Magnetic moments of Tm6Co2Ga (Immm)

The starting structure is Materials Project mp-971844.

Method
VASP relaxed the atoms and the lattice in PBE, with PBE PAW potentials (Co, Ga_d, Tm_3), a 520 eV cutoff, Gaussian smearing of 0.1 eV and 4×4×4 k-points along the computed cell's own vectors. The spins are collinear and spin–orbit coupling is left out, so no moment has an orbital part. An atom's moment is the part within a sphere round it, so the atoms' moments needn't add up to the cell's.

Computing times, on virtual CPUs of a shared server
Method | k-points | Work | Runs | Total CPU time
PBE (VASP) | 4×4×4 | 1 cell of 18 atoms, relaxed | 4 | 5.1 h
A total includes any relaxation, mostly from another method's geometry, and further runs for band edges, spin states, other properties or references, whose cells and meshes can differ.

The 4f electrons of Tm are frozen in the core, as in Tm³⁺, so no computed moment includes theirs. By Hund's rules the free ion has 7 μB, from spin and orbit together, and a crystal's field can lower that. The PBE formation energy is against the pure elements, each relaxed by the same method, and has no fitted corrections. In a test on known compounds, such values lay typically 0.05 eV per atom from measured enthalpies, and over 0.18 in one case of ten. It doesn't show whether the crystal is stable against other compounds.

Structure
The crystal is orthorhombic (Immm). Its 18-atom cell in extended XYZ format, in Å:
18
Lattice="-4.5555 4.6893 4.8601 4.5555 -4.6893 4.8601 4.5555 4.6893 -4.8601" pbc="T T T"
Co 0 0 3.734
Co 0 7.861 0
Co 0 1.517 0
Co 0 0 5.986
Ga 0 4.689 0
Ga 4.556 0 0
Tm 4.556 -1.854 2.533
Tm 2.003 1.7 4.86
Tm 2.553 6.389 0
Tm 7.393 0 1.689
Tm 1.719 0 1.689
Tm 4.556 1.854 2.533
Tm 0 2.835 2.327
Tm 2.837 4.689 3.171
Tm -2.837 4.689 3.171
Tm 2.003 -1.7 4.86
Tm 2.553 2.99 0
Tm 0 6.544 2.327

Spin moments in μB, without the 4f electrons of Tm, in the same order of atoms:
PBE: 0.00 0.00 0.00 0.00 0.00 0.00 0.00 0.00 0.00 0.00 0.00 0.00 0.00 0.00 0.00 0.00 0.00 0.00

Results
Net spin moment of the 18-atom cell, without the 4f electrons of Tm: PBE gives 0.00 μB
Formation energy: PBE gives −0.321 eV/atom
Volume: PBE gives 23.07 Å³ per atom

In PBE the state given has no atom with a moment of 0.1 μB or more, and no gap or one of under 0.1 eV. Its spins started with sizes of 2.5 μB on Co. The crystal was first relaxed from a start with parallel spins, and two other patterns of signs were then tried at that geometry. Both ended with much the same moments as the first. An order that wasn't tried may lie lower. The relaxation kept the symmetry of the atoms and their starting spins. Any distortions of under 0.02 Å were then averaged out.